Relaxed structures: ZrTe

In a sheet of ZrTe, one Te atom in 18 was replaced by Cl, Se or Br. All runs used one cell of 36 atoms, in which the atoms and the in-plane lattice relaxed.

A sheet of ZrTe, relaxed in r2SCAN (our DFT code):
36
Lattice="11.3549 0 0 0 11.3549 0 0 0 17.3733" pbc="T T F"
Te 1.892 0 6.531
Te 5.677 0 6.531
Te 9.462 0 6.531
Te 1.892 3.785 6.531
Te 5.677 3.785 6.531
Te 9.462 3.785 6.531
Te 1.892 7.57 6.531
Te 5.677 7.57 6.531
Te 9.462 7.57 6.531
Zr 0 1.892 7.802
Zr 3.785 1.892 7.802
Zr 7.57 1.892 7.802
Zr 0 5.677 7.802
Zr 3.785 5.677 7.802
Zr 7.57 5.677 7.802
Zr 0 9.462 7.802
Zr 3.785 9.462 7.802
Zr 7.57 9.462 7.802
Zr 1.892 0 9.571
Zr 5.677 0 9.571
Zr 9.462 0 9.571
Zr 1.892 3.785 9.571
Zr 5.677 3.785 9.571
Zr 9.462 3.785 9.571
Zr 1.892 7.57 9.571
Zr 5.677 7.57 9.571
Zr 9.462 7.57 9.571
Te 0 1.892 10.842
Te 3.785 1.892 10.842
Te 7.57 1.892 10.842
Te 0 5.677 10.842
Te 3.785 5.677 10.842
Te 7.57 5.677 10.842
Te 0 9.462 10.842
Te 3.785 9.462 10.842
Te 7.57 9.462 10.842

A sheet of ZrTe, relaxed in PBEsol (our DFT code):
36
Lattice="11.2217 0 0 0 11.2217 0 0 0 17.3733" pbc="T T F"
Te 1.87 0 6.556
Te 5.611 0 6.556
Te 9.351 0 6.556
Te 1.87 3.741 6.556
Te 5.611 3.741 6.556
Te 9.351 3.741 6.556
Te 1.87 7.481 6.556
Te 5.611 7.481 6.556
Te 9.351 7.481 6.556
Zr 0 1.87 7.818
Zr 3.741 1.87 7.818
Zr 7.481 1.87 7.818
Zr 0 5.611 7.818
Zr 3.741 5.611 7.818
Zr 7.481 5.611 7.818
Zr 0 9.351 7.818
Zr 3.741 9.351 7.818
Zr 7.481 9.351 7.818
Zr 1.87 0 9.556
Zr 5.611 0 9.556
Zr 9.351 0 9.556
Zr 1.87 3.741 9.556
Zr 5.611 3.741 9.556
Zr 9.351 3.741 9.556
Zr 1.87 7.481 9.556
Zr 5.611 7.481 9.556
Zr 9.351 7.481 9.556
Te 0 1.87 10.817
Te 3.741 1.87 10.817
Te 7.481 1.87 10.817
Te 0 5.611 10.817
Te 3.741 5.611 10.817
Te 7.481 5.611 10.817
Te 0 9.351 10.817
Te 3.741 9.351 10.817
Te 7.481 9.351 10.817

A sheet of ZrTe, relaxed in HSE06 (VASP):
36
Lattice="11.2778 0 0 0 11.2778 0 0 0 17.3733" pbc="T T F"
Te 1.88 0 6.537
Te 5.639 0 6.537
Te 9.398 0 6.537
Te 1.88 3.759 6.537
Te 5.639 3.759 6.537
Te 9.398 3.759 6.537
Te 1.88 7.519 6.537
Te 5.639 7.519 6.537
Te 9.398 7.519 6.537
Zr 0 1.88 7.807
Zr 3.759 1.88 7.807
Zr 7.519 1.88 7.807
Zr 0 5.639 7.807
Zr 3.759 5.639 7.807
Zr 7.519 5.639 7.807
Zr 0 9.398 7.807
Zr 3.759 9.398 7.807
Zr 7.519 9.398 7.807
Zr 1.88 0 9.566
Zr 5.639 0 9.566
Zr 9.398 0 9.566
Zr 1.88 3.759 9.566
Zr 5.639 3.759 9.566
Zr 9.398 3.759 9.566
Zr 1.88 7.519 9.566
Zr 5.639 7.519 9.566
Zr 9.398 7.519 9.566
Te 0 1.88 10.836
Te 3.759 1.88 10.836
Te 7.519 1.88 10.836
Te 0 5.639 10.836
Te 3.759 5.639 10.836
Te 7.519 5.639 10.836
Te 0 9.398 10.836
Te 3.759 9.398 10.836
Te 7.519 9.398 10.836

Cl substituting for Te in a sheet of ZrTe, 1 in 18, relaxed in r2SCAN (our DFT code):
36
Lattice="11.3115 0 0 0 11.3115 0 0 0 17.3733" pbc="T T F"
Te 5.593 0 6.484
Te 9.489 0 6.484
Te 1.885 3.708 6.484
Te 5.647 3.762 6.527
Te 9.435 3.762 6.527
Te 5.647 7.55 6.527
Te 9.435 7.55 6.527
Te 1.885 7.603 6.484
Cl 1.885 0 6.886
Zr 0.032 1.853 7.817
Zr 3.738 1.853 7.817
Zr 7.541 1.876 7.776
Zr 0.009 5.656 7.776
Zr 3.761 5.656 7.776
Zr 7.541 5.656 7.781
Zr 7.541 9.435 7.776
Zr 0.032 9.458 7.817
Zr 3.738 9.458 7.817
Zr 1.885 0 9.624
Zr 5.642 0 9.554
Zr 9.44 0 9.554
Zr 1.885 3.756 9.554
Zr 5.657 3.771 9.562
Zr 9.425 3.771 9.562
Zr 5.657 7.54 9.562
Zr 9.425 7.54 9.562
Zr 1.885 7.555 9.554
Te 7.541 1.887 10.817
Te 3.772 5.656 10.817
Te 7.541 5.656 10.836
Te 11.31 5.656 10.817
Te 7.541 9.424 10.817
Te 0.004 1.881 10.862
Te 3.766 1.881 10.862
Te 0.004 9.43 10.862
Te 3.766 9.43 10.862

Cl substituting for Te in a sheet of ZrTe, 1 in 18, relaxed in PBEsol (our DFT code):
36
Lattice="11.1786 0 0 0 11.1786 0 0 0 17.3733" pbc="T T F"
Te 5.544 0 6.508
Te 9.361 0 6.508
Te 1.863 3.681 6.508
Te 1.863 7.498 6.508
Te 5.578 3.715 6.55
Te 9.326 3.715 6.55
Te 5.578 7.463 6.55
Te 9.326 7.463 6.55
Cl 1.863 0 6.947
Zr 0.034 1.829 7.829
Zr 3.692 1.829 7.829
Zr 7.452 1.85 7.792
Zr 0.014 5.589 7.792
Zr 3.713 5.589 7.792
Zr 7.452 5.589 7.794
Zr 0.034 9.349 7.829
Zr 3.692 9.349 7.829
Zr 7.452 9.329 7.792
Zr 5.586 0 9.538
Zr 9.319 0 9.538
Zr 1.863 3.723 9.538
Zr 5.593 3.73 9.544
Zr 9.312 3.73 9.544
Zr 5.593 7.449 9.544
Zr 9.312 7.449 9.544
Zr 1.863 7.456 9.538
Zr 1.863 0 9.613
Te 0 1.863 10.829
Te 3.726 1.863 10.829
Te 7.452 1.862 10.798
Te 0.002 5.589 10.798
Te 3.725 5.589 10.798
Te 7.452 5.589 10.81
Te 0 9.315 10.829
Te 3.726 9.315 10.829
Te 7.452 9.317 10.798

Se substituting for Te in a sheet of ZrTe, 1 in 18, relaxed in r2SCAN (our DFT code):
36
Lattice="11.324 0 0 0 11.324 0 0 0 17.3733" pbc="T T F"
Te 5.624 0 6.493
Te 9.475 0 6.493
Te 1.887 3.736 6.493
Te 5.646 3.759 6.529
Te 9.452 3.759 6.529
Te 1.887 7.588 6.493
Te 5.646 7.565 6.529
Te 9.452 7.565 6.529
Se 1.887 0 6.882
Zr 0.038 1.85 7.807
Zr 3.737 1.85 7.807
Zr 7.549 1.882 7.773
Zr 0.005 5.662 7.773
Zr 3.77 5.662 7.773
Zr 7.549 5.662 7.794
Zr 7.549 9.441 7.773
Zr 0.038 9.474 7.807
Zr 3.737 9.474 7.807
Zr 5.641 0 9.55
Zr 9.458 0 9.55
Zr 1.887 3.754 9.55
Zr 1.887 7.57 9.55
Zr 5.66 3.772 9.558
Zr 9.439 3.772 9.558
Zr 5.66 7.552 9.558
Zr 9.439 7.552 9.558
Zr 1.887 0 9.668
Te 7.549 1.893 10.804
Te 3.78 5.662 10.804
Te 7.549 5.662 10.848
Te 11.318 5.662 10.804
Te 7.549 9.431 10.804
Te 3.779 1.892 10.868
Te 11.319 1.892 10.868
Te 3.779 9.432 10.868
Te 11.319 9.432 10.868

Se substituting for Te in a sheet of ZrTe, 1 in 18, relaxed in PBEsol (our DFT code):
36
Lattice="11.1921 0 0 0 11.1921 0 0 0 17.3733" pbc="T T F"
Te 5.57 0 6.517
Te 9.353 0 6.517
Te 1.865 3.705 6.517
Te 1.865 7.488 6.517
Te 5.58 3.715 6.553
Te 9.343 3.715 6.553
Te 5.58 7.478 6.553
Te 9.343 7.478 6.553
Se 1.865 0 6.888
Zr 0.038 1.827 7.824
Zr 3.692 1.827 7.824
Zr 7.461 1.853 7.793
Zr 0.012 5.596 7.793
Zr 3.719 5.596 7.793
Zr 7.461 5.596 7.804
Zr 7.461 9.339 7.793
Zr 0.038 9.365 7.824
Zr 3.692 9.365 7.824
Zr 5.588 0 9.536
Zr 9.335 0 9.536
Zr 1.865 3.723 9.536
Zr 5.596 3.731 9.539
Zr 9.326 3.731 9.539
Zr 1.865 7.469 9.536
Zr 5.596 7.461 9.539
Zr 9.326 7.461 9.539
Zr 1.865 0 9.645
Te 3.739 1.874 10.836
Te 7.461 1.864 10.792
Te 11.184 1.874 10.836
Te 0.001 5.596 10.792
Te 3.73 5.596 10.792
Te 7.461 5.596 10.819
Te 3.739 9.318 10.836
Te 7.461 9.328 10.792
Te 11.184 9.318 10.836

Se substituting for Te in a sheet of ZrTe, 1 in 18, relaxed in HSE06 (VASP):
36
Lattice="11.2465 0 0 0 11.2465 0 0 0 17.3733" pbc="T T F"
Te 5.59 0 6.503
Te 9.406 0 6.503
Te 1.874 3.715 6.503
Te 5.607 3.732 6.528
Te 9.389 3.732 6.528
Te 1.874 7.531 6.503
Te 5.607 7.514 6.528
Te 9.389 7.514 6.528
Se 1.874 0 6.871
Zr 0.037 1.837 7.811
Zr 3.712 1.837 7.811
Zr 7.498 1.871 7.784
Zr 0.003 5.623 7.784
Zr 3.745 5.623 7.784
Zr 7.498 5.623 7.789
Zr 0.037 9.409 7.811
Zr 3.712 9.409 7.811
Zr 7.498 9.375 7.784
Zr 5.604 0 9.549
Zr 9.391 0 9.549
Zr 1.874 3.73 9.549
Zr 5.62 3.745 9.548
Zr 9.376 3.745 9.548
Zr 1.874 7.517 9.549
Zr 5.62 7.501 9.548
Zr 9.376 7.501 9.548
Zr 1.874 0 9.651
Te 7.498 1.881 10.807
Te 3.755 5.623 10.807
Te 7.498 5.623 10.829
Te 11.24 5.623 10.807
Te 7.498 9.366 10.807
Te 3.753 1.878 10.863
Te 11.242 1.878 10.863
Te 3.753 9.368 10.863
Te 11.242 9.368 10.863

Br substituting for Te in a sheet of ZrTe, 1 in 18, relaxed in r2SCAN (our DFT code):
36
Lattice="11.3287 0 0 0 11.3287 0 0 0 17.3733" pbc="T T F"
Te 5.622 0 6.505
Te 9.483 0 6.505
Te 1.888 3.734 6.505
Te 5.663 3.775 6.534
Te 9.442 3.775 6.534
Te 1.888 7.595 6.505
Te 5.663 7.554 6.534
Te 9.442 7.554 6.534
Br 1.888 0 6.667
Zr 0.015 1.873 7.814
Zr 3.762 1.873 7.814
Zr 7.552 1.884 7.79
Zr 0.004 5.664 7.79
Zr 3.772 5.664 7.79
Zr 7.552 5.664 7.795
Zr 7.552 9.445 7.79
Zr 0.015 9.455 7.814
Zr 3.762 9.455 7.814
Zr 1.888 0 9.583
Zr 5.654 0 9.563
Zr 9.451 0 9.563
Zr 1.888 3.766 9.563
Zr 5.667 3.779 9.575
Zr 9.438 3.779 9.575
Zr 1.888 7.563 9.563
Zr 5.667 7.55 9.575
Zr 9.438 7.55 9.575
Te 0.008 1.88 10.849
Te 3.768 1.88 10.849
Te 7.552 1.89 10.827
Te 3.778 5.664 10.827
Te 7.552 5.664 10.844
Te 11.327 5.664 10.827
Te 0.008 9.449 10.849
Te 3.768 9.449 10.849
Te 7.552 9.439 10.827

Br substituting for Te in a sheet of ZrTe, 1 in 18, relaxed in PBEsol (our DFT code):
36
Lattice="11.1977 0 0 0 11.1977 0 0 0 17.3733" pbc="T T F"
Te 5.575 0 6.525
Te 9.356 0 6.525
Te 1.866 3.708 6.525
Te 1.866 7.489 6.525
Te 5.597 3.731 6.56
Te 9.333 3.731 6.56
Te 5.597 7.467 6.56
Te 9.333 7.467 6.56
Br 1.866 0 6.723
Zr 0.012 1.854 7.827
Zr 3.72 1.854 7.827
Zr 7.465 1.856 7.804
Zr 0.011 5.599 7.804
Zr 3.722 5.599 7.804
Zr 7.465 5.599 7.81
Zr 0.012 9.344 7.827
Zr 3.72 9.344 7.827
Zr 7.465 9.342 7.804
Zr 5.604 0 9.548
Zr 9.326 0 9.548
Zr 1.866 3.738 9.548
Zr 1.866 7.46 9.548
Zr 1.866 0 9.567
Zr 5.604 3.737 9.559
Zr 9.326 3.737 9.559
Zr 5.604 7.46 9.559
Zr 9.326 7.46 9.559
Te 0.004 1.863 10.817
Te 3.729 1.863 10.817
Te 7.465 1.861 10.811
Te 0.005 5.599 10.811
Te 3.728 5.599 10.811
Te 7.465 5.599 10.821
Te 0.004 9.335 10.817
Te 3.729 9.335 10.817
Te 7.465 9.336 10.811
